Crystal record: PdIn2 (Fddd)

The starting structure is a calculated one from the Alexandria database (agm002179715).

How was it computed?
The geometry is from r2SCAN (our DFT code, 500 eV cutoff) under symmetry constraints. Single-point runs followed with the hybrid HSE06 (our DFT code). Values from PBEsol (our DFT code) follow a separate relaxation.

Computing times, on virtual CPUs of a shared AMD EPYC server
Method | k-points | One run
r2SCAN (our DFT code) | 7×7×7 | 2.7 min on 1 CPU
r2SCAN (VASP) | 7×7×7 | not given
PBEsol (our DFT code) | 7×7×7 | 92 s on 1 CPU
HSE06 (our DFT code) | 7×7×7 | 57 s on 16 CPUs
One run is the wall time to compute the 12-atom cell from scratch, at fixed geometry with those k-points, plus any analysis of its bands, orbitals and charges, which differs between methods.

HSE06 tends to make a metal's bands too wide and its moments too large, so a GGA is often nearer to measurement. The density of states is a broadened average over interpolated bands, and can be 20% or more from the value at the Fermi level itself.

Where are the atoms?
The crystal is orthorhombic (Fddd). Its primitive cell in extended XYZ format, in Å:
12
Lattice="5.4759 0 -0.0455 -2.6967 0 4.994 2.738 -9.0278 -0.0227" pbc="T T T"
Pd 0.715 -8.968 3.723
Pd 4.802 -0.06 1.203
Pd 3.453 -4.574 3.7
Pd 2.064 -4.454 1.226
In 0.715 -3.76 3.723
In 4.802 -5.268 1.203
In 0.715 -0.754 3.723
In 4.802 -8.274 1.203
In 2.077 -6.771 2.811
In 3.44 -2.257 2.115
In 4.83 -6.771 4.589
In 0.687 -2.257 0.337

What is known of its stability?
At 0 K, PBEsol finds no imaginary vibration at the zone centre.

What does the calculation predict?
Property | Method and value
Formation energy (eV/atom) | r2SCAN gives −0.450, PBEsol gives −0.426
Volume per atom (Å³) | r2SCAN gives 20.48, PBEsol gives 20.01
Bulk modulus (GPa) | PBEsol gives 97
Density of states within 0.4 eV of E_F (states/eV per atom) | r2SCAN gives 0.34, HSE06 gives 0.29, PBEsol gives 0.35
Shear modulus (GPa) | PBEsol gives 38
Debye temperature from elasticity (K) | PBEsol gives 247

It has no band gap in r2SCAN, and the states at the Fermi level are mainly In p and Pd d. It has none in HSE06 either.